Computed properties of CaMg2Sb2 (I4/mmm)

CaMg2Sb2 was derived from BaMg2Sb2 (I4/mmm) by replacing Ba by Ca.

Method
r2SCAN: meta-GGA DFT (VASP), gave the structure
PBEsol: plane-wave DFT (VASP), relaxed for itself
PET-OMat-S: machine-learned potential, relaxed for itself
SG4: plane-wave DFT (VASP), relaxed for itself

Computing times, on virtual CPUs of a shared Intel Xeon server
Method | k-points | One run
r2SCAN (VASP) | 6×6×6 | 1.8 min on 1 CPU
PBEsol (VASP) | 6×6×6 | 34 s on 1 CPU
SG4 (VASP) | 6×6×6 | 35 s on 1 CPU
HSE06 (VASP) | 3×3×3 | 4.8 min on 1 CPU
PET-OMat-S | n/a | under 1 s on 1 CPU
One run is the wall time to compute the 5-atom cell from scratch, at fixed geometry with those k-points, plus any analysis of its bands, orbitals and charges, which differs between methods. Semilocal runs correct the energies, forces and stresses of HSE06 (VASP) for a coarse k-mesh, and a single run's time leaves them out.

A machine-learned potential finds that this structure, once disturbed, distorts and gains at least 57 meV per atom. Spin-orbit coupling is left out of the properties listed below, though the crystal holds Sb. Optical values are for the mean permittivity over polarisations, from direct transitions, broadened by 0.1 eV or more, and lack excitons, local fields and phonons. They have a k-mesh of their own (10×10×10), which can leave them a few per cent off. The onset of absorption is not the band gap. In tests on known crystals, it was typically 23% too low in PBEsol and 8% too low in r2SCAN. Free electrons have Gaussian fillings of 0.2 eV here, and an assumed damping of 0.1 eV. In tests on known metals, the reflectance of orange or red light was typically 5 points off, but up to 30 in coloured ones such as copper and gold. In tests on known crystals, the index and extinction at 193 nm were typically 0.1 off, and at times 0.6. A method whose gap is too narrow can find absorption in a crystal that is really transparent at that wavelength. SG4 is a GGA for solids, built on the semiclassical atom's expansion to fourth order. SG4 typically makes a semiconductor's gap 1.2 eV too narrow.

Structure
data_CaMg2Sb2
_symmetry_space_group_name_H-M 'I4/mmm'
_symmetry_Int_Tables_number 139
_cell_length_a 4.411
_cell_length_b 4.411
_cell_length_c 14.458
_cell_angle_alpha 90
_cell_angle_beta 90
_cell_angle_gamma 90
loop_
_atom_site_label
_atom_site_fract_x
_atom_site_fract_y
_atom_site_fract_z
Mg1 0 0.5 0.25
Sb1 0 0 0.3762
Ca1 0 0 0

Stability
At 0 K, SG4 finds it unstable against strain.

Properties
Property | r2SCAN | PBEsol | PET-OMat-S | SG4
Band gap (eV) | 0.29 | 0.00 | n/a | 0.00
Formation energy (eV/atom) | −0.674 | −0.549 | −0.528 | −0.527
Volume per atom (Å³) | 28.13 | 27.27 | 28.33 | 27.06
Onset of strong absorption (10 per μm), in eV | 1.78 | n/a | n/a | n/a
Reflectance at 589 nm (%) | 43.8 | 49.6 | n/a | 49.3
Refractive index at 589 nm | 4.48 | 4.71 | n/a | 4.55
Extinction coefficient at 193 nm | 2.16 | 2.12 | n/a | 2.10

Experiment
A sample of this composition has been made, with a cell that fits P-3m1 (quoted by May et al., 2012).